Crystal record: Eu2Pt7In16 (Cmmm)

The starting structure is that of Dy2Pt7In16 (Cmmm), with Dy replaced by Eu.

Method
VASP relaxed the atoms and the lattice in PBE+U, with PBE PAW potentials (In_d, Eu, Pt), a 520 eV cutoff, Gaussian smearing of 0.1 eV, U = 6 eV on Eu f and 3×3×6 k-points along the computed cell's own vectors. The spins are collinear and spin–orbit coupling is left out, so no moment has an orbital part. An atom's moment is the part within a sphere round it, so the atoms' moments needn't add up to the cell's. In a test, a search of spin orders like the one below ended with antiparallel spins for three in four known antiferromagnets, and with parallel ones for seven in eight ferromagnets.

Computing times, on virtual CPUs of a shared Intel Xeon server
Method | k-points | Work | Runs | Total CPU time
PBE+U (VASP) | 3×3×6 | 1 cell of 25 atoms, relaxed | 4 | 43 h
A total includes any relaxation, mostly from another method's geometry, and further runs for band edges, spin states, other properties or references, whose cells and meshes can differ.

The PBE+U formation energy is against the pure elements, each relaxed by the same method, and has no fitted corrections. In a test on known compounds, such values lay typically 0.05 eV per atom from measured enthalpies, and over 0.18 in one case of ten. It doesn't show whether the crystal is stable against other compounds.

Results
Net spin moment of the 25-atom cell: PBE+U gives 14.33 μB
Formation energy: PBE+U gives −0.493 eV/atom
Volume: PBE+U gives 22.97 Å³ per atom

In PBE+U the state given has parallel spins, and no gap or one of under 0.1 eV. Its spins started with sizes of 7 μB on Eu. The crystal was first relaxed from a start with parallel spins, and one other pattern of signs was then tried at that geometry. The first state is the one given. The other had antiparallel spins that cancel, and lay 5 meV per atom of Eu above it. So small a difference leaves the true order open. The relaxation kept the symmetry of the atoms and their starting spins. Any distortions of under 0.02 Å were then averaged out.

Structure
The crystal is orthorhombic (Cmmm). Its 25-atom cell in extended XYZ format, in Å:
25
Lattice="6.1599 -10.2515 0 6.1599 10.2515 0 0 0 4.5474" pbc="T T T"
In 4.538 0 0
In 7.782 0 0
In 4.569 -2.338 2.274
In 7.751 2.338 2.274
In 4.569 2.338 2.274
In 7.751 -2.338 2.274
In 4.531 -4.609 0
In 7.789 4.609 0
In 4.531 4.609 0
In 7.789 -4.609 0
In 4.608 -6.908 2.274
In 7.712 6.908 2.274
In 4.608 6.908 2.274
In 7.712 -6.908 2.274
In 6.16 8.651 0
In 6.16 -8.651 0
Eu 2.071 0 2.274
Eu 10.249 0 2.274
Pt 6.16 0 2.274
Pt 6.16 -4.616 2.274
Pt 6.16 4.616 2.274
Pt 2.828 -2.335 0
Pt 9.492 2.335 0
Pt 2.828 2.335 0
Pt 9.492 -2.335 0

Spin moments in μB, in the same order of atoms:
PBE+U: 0.00 0.00 0.00 0.00 0.00 0.00 0.00 0.00 0.00 0.00 0.00 0.00 0.00 0.00 0.01 0.01 6.73 6.73 0.00 0.00 0.00 0.00 0.00 0.00 0.00